Relaxed structures: TaNi7

One point defect at a time was put into TaNi7: Ni vacancy (next to 12 Ni); Ni-on-Ta antisite. The perfect cell has 32 atoms. Its lattice was held, and the atoms relaxed.

A neutral Ni vacancy (next to 12 Ni) in TaNi7 (Fm-3m), 32-atom cell, spin-polarized, relaxed in r2SCAN (VASP):
{"group": "Pm-3m", "cell": {"a": 7.133}, "sites": [["Ni", "3d", 0, 0, 0.5], ["Ni", "12i", 0, 0.2504, 0.2504], ["Ni", "12j", 0.2515, 0.2515, 0.5], ["Ta", "1a", 0, 0, 0], ["Ta", "3c", 0, 0.5, 0.5]]}

A neutral Ni vacancy (next to 12 Ni) in TaNi7 (Fm-3m), 32-atom cell, spin-polarized, relaxed in PBEsol (VASP):
{"group": "Pm-3m", "cell": {"a": 7.098}, "sites": [["Ni", "3d", 0, 0, 0.5], ["Ni", "12i", 0, 0.2502, 0.2502], ["Ni", "12j", 0.251, 0.251, 0.5], ["Ta", "1a", 0, 0, 0], ["Ta", "3c", 0, 0.5, 0.5]]}

A neutral Ni-on-Ta antisite in TaNi7 (Fm-3m), 32-atom cell, spin-polarized, relaxed in r2SCAN (VASP):
{"group": "Pm-3m", "cell": {"a": 7.133}, "sites": [["Ni", "1a", 0, 0, 0], ["Ni", "1b", 0.5, 0.5, 0.5], ["Ni", "3d", 0, 0, 0.5], ["Ni", "12i", 0, 0.2457, 0.2457], ["Ni", "12j", 0.2495, 0.2495, 0.5], ["Ta", "3c", 0, 0.5, 0.5]]}

A neutral Ni-on-Ta antisite in TaNi7 (Fm-3m), 32-atom cell, spin-polarized, relaxed in PBEsol (VASP):
{"group": "Pm-3m", "cell": {"a": 7.098}, "sites": [["Ni", "1a", 0, 0, 0], ["Ni", "1b", 0.5, 0.5, 0.5], ["Ni", "3d", 0, 0, 0.5], ["Ni", "12i", 0, 0.2466, 0.2466], ["Ni", "12j", 0.2491, 0.2491, 0.5], ["Ta", "3c", 0, 0.5, 0.5]]}
